Relaxed structures: RbSeO2F

Biaxial strain was applied to RbSeO2F in the (001) plane. Positive strain is tensile. Indices refer to the conventional cell of the ordered crystal (P21/m). The atoms and the rest of the lattice relaxed, so that the only stress is the imposed one.

RbSeO2F (P21/m), -1.6% biaxial strain in the (001) plane, relaxed in HSE06 (VASP):
{"group": "P2_1/m", "cell": {"a": 4.584, "b": 6.229, "c": 7.644, "beta": 107.19}, "sites": [["F", "2e", 0.1583, 0.75, 0.0955], ["O", "4f", 0.3503, 0.0393, 0.7099], ["Rb", "2e", 0.1684, 0.25, 0.3285], ["Se", "2e", 0.4172, 0.25, 0.8436]]}

RbSeO2F (P21/m), -1.6% biaxial strain in the (001) plane, relaxed in PBEsol (VASP):
{"group": "P2_1/m", "cell": {"a": 4.491, "b": 6.154, "c": 7.372, "beta": 106.82}, "sites": [["F", "2e", 0.1322, 0.75, 0.0884], ["O", "4f", 0.3499, 0.0339, 0.7153], ["Rb", "2e", 0.1699, 0.25, 0.3288], ["Se", "2e", 0.422, 0.25, 0.8559]]}

RbSeO2F (P21/m), -1.6% biaxial strain in the (001) plane, relaxed in r2SCAN (VASP):
{"group": "P2_1/m", "cell": {"a": 4.573, "b": 6.112, "c": 7.315, "beta": 106.19}, "sites": [["F", "2e", 0.1554, 0.75, 0.0938], ["O", "4f", 0.3438, 0.0338, 0.7147], ["Rb", "2e", 0.1716, 0.25, 0.3244], ["Se", "2e", 0.4134, 0.25, 0.8545]]}

RbSeO2F (P21/m), -0.8% biaxial strain in the (001) plane, relaxed in HSE06 (VASP):
{"group": "P2_1/m", "cell": {"a": 4.621, "b": 6.279, "c": 7.622, "beta": 107.47}, "sites": [["F", "2e", 0.1607, 0.75, 0.0947], ["O", "4f", 0.3506, 0.0407, 0.7094], ["Rb", "2e", 0.1675, 0.25, 0.3271], ["Se", "2e", 0.4176, 0.25, 0.8434]]}

RbSeO2F (P21/m), -0.8% biaxial strain in the (001) plane, relaxed in PBEsol (VASP):
{"group": "P2_1/m", "cell": {"a": 4.527, "b": 6.204, "c": 7.349, "beta": 107.04}, "sites": [["F", "2e", 0.1356, 0.75, 0.0888], ["O", "4f", 0.3496, 0.0353, 0.7145], ["Rb", "2e", 0.169, 0.25, 0.3272], ["Se", "2e", 0.4223, 0.25, 0.8553]]}

RbSeO2F (P21/m), -0.8% biaxial strain in the (001) plane, relaxed in r2SCAN (VASP):
{"group": "P2_1/m", "cell": {"a": 4.61, "b": 6.161, "c": 7.295, "beta": 106.49}, "sites": [["F", "2e", 0.1574, 0.75, 0.0945], ["O", "4f", 0.3439, 0.0352, 0.714], ["Rb", "2e", 0.1704, 0.25, 0.3227], ["Se", "2e", 0.4145, 0.25, 0.8541]]}

RbSeO2F (P21/m), +0.8% biaxial strain in the (001) plane, relaxed in HSE06 (VASP):
{"group": "P2_1/m", "cell": {"a": 4.696, "b": 6.38, "c": 7.577, "beta": 107.99}, "sites": [["F", "2e", 0.1663, 0.75, 0.0931], ["O", "4f", 0.3504, 0.0435, 0.7085], ["Rb", "2e", 0.1667, 0.25, 0.3247], ["Se", "2e", 0.4176, 0.25, 0.8432]]}

RbSeO2F (P21/m), +0.8% biaxial strain in the (001) plane, relaxed in PBEsol (VASP):
{"group": "P2_1/m", "cell": {"a": 4.601, "b": 6.305, "c": 7.31, "beta": 107.44}, "sites": [["F", "2e", 0.1423, 0.75, 0.0893], ["O", "4f", 0.3493, 0.038, 0.7133], ["Rb", "2e", 0.1677, 0.25, 0.3247], ["Se", "2e", 0.4228, 0.25, 0.8545]]}

RbSeO2F (P21/m), +0.8% biaxial strain in the (001) plane, relaxed in r2SCAN (VASP):
{"group": "P2_1/m", "cell": {"a": 4.685, "b": 6.261, "c": 7.259, "beta": 107.03}, "sites": [["F", "2e", 0.1618, 0.75, 0.0951], ["O", "4f", 0.3443, 0.0379, 0.713], ["Rb", "2e", 0.1687, 0.25, 0.3203], ["Se", "2e", 0.4164, 0.25, 0.8536]]}

RbSeO2F (P21/m), +1.6% biaxial strain in the (001) plane, relaxed in HSE06 (VASP):
{"group": "P2_1/m", "cell": {"a": 4.733, "b": 6.431, "c": 7.551, "beta": 108.15}, "sites": [["F", "2e", 0.1701, 0.75, 0.0923], ["O", "4f", 0.3499, 0.0449, 0.7083], ["Rb", "2e", 0.1667, 0.25, 0.3239], ["Se", "2e", 0.4168, 0.25, 0.8434]]}

RbSeO2F (P21/m), +1.6% biaxial strain in the (001) plane, relaxed in PBEsol (VASP):
{"group": "P2_1/m", "cell": {"a": 4.637, "b": 6.355, "c": 7.294, "beta": 107.66}, "sites": [["F", "2e", 0.1452, 0.75, 0.0892], ["O", "4f", 0.3494, 0.0394, 0.713], ["Rb", "2e", 0.1673, 0.25, 0.3239], ["Se", "2e", 0.4232, 0.25, 0.8544]]}

RbSeO2F (P21/m), +1.6% biaxial strain in the (001) plane, relaxed in r2SCAN (VASP):
{"group": "P2_1/m", "cell": {"a": 4.721, "b": 6.311, "c": 7.242, "beta": 107.28}, "sites": [["F", "2e", 0.1645, 0.75, 0.0951], ["O", "4f", 0.3441, 0.0393, 0.7128], ["Rb", "2e", 0.1683, 0.25, 0.3193], ["Se", "2e", 0.4168, 0.25, 0.8537]]}

RbSeO2F (P21/m), +1.6% biaxial strain in the (001) plane, other dimensions held, relaxed in HSE06 (VASP):
{"group": "P2_1/m", "cell": {"a": 4.733, "b": 6.431, "c": 7.607, "beta": 107.97}, "sites": [["F", "2e", 0.1711, 0.75, 0.0928], ["O", "4f", 0.3508, 0.045, 0.7076], ["Rb", "2e", 0.1656, 0.25, 0.3238], ["Se", "2e", 0.416, 0.25, 0.8417]]}

RbSeO2F (P21/m), +1.6% biaxial strain in the (001) plane, other dimensions held, relaxed in PBEsol (VASP):
{"group": "P2_1/m", "cell": {"a": 4.637, "b": 6.355, "c": 7.339, "beta": 107.5}, "sites": [["F", "2e", 0.1464, 0.75, 0.0893], ["O", "4f", 0.3497, 0.0395, 0.7121], ["Rb", "2e", 0.1666, 0.25, 0.3239], ["Se", "2e", 0.4221, 0.25, 0.8527]]}

RbSeO2F (P21/m), +1.6% biaxial strain in the (001) plane, other dimensions held, relaxed in r2SCAN (VASP):
{"group": "P2_1/m", "cell": {"a": 4.722, "b": 6.311, "c": 7.287, "beta": 107.02}, "sites": [["F", "2e", 0.165, 0.75, 0.0951], ["O", "4f", 0.3454, 0.0394, 0.7123], ["Rb", "2e", 0.167, 0.25, 0.3195], ["Se", "2e", 0.4165, 0.25, 0.8522]]}
